Relaxed structures: CaMgSi

Superlattices of CaMgSi and CaSrSi were built with (010) interfaces. Each has n planes of Mg and then n of Sr, and n was varied. Each stands free: its atoms and lattice relaxed, so the two kinds of layer share one in-plane lattice. The two pure crystals are given unstrained, in the same structure.

CaSrSi (Pnma), relaxed in PBE (GPAW):
{"group": "Pnma", "cell": {"a": 7.563, "b": 5.09, "c": 9.602}, "sites": [["Ca", "4c", 0.0107, 0.25, 0.1703], ["Si", "4c", 0.2316, 0.25, 0.9015], ["Sr", "4c", 0.1588, 0.25, 0.5811]]}
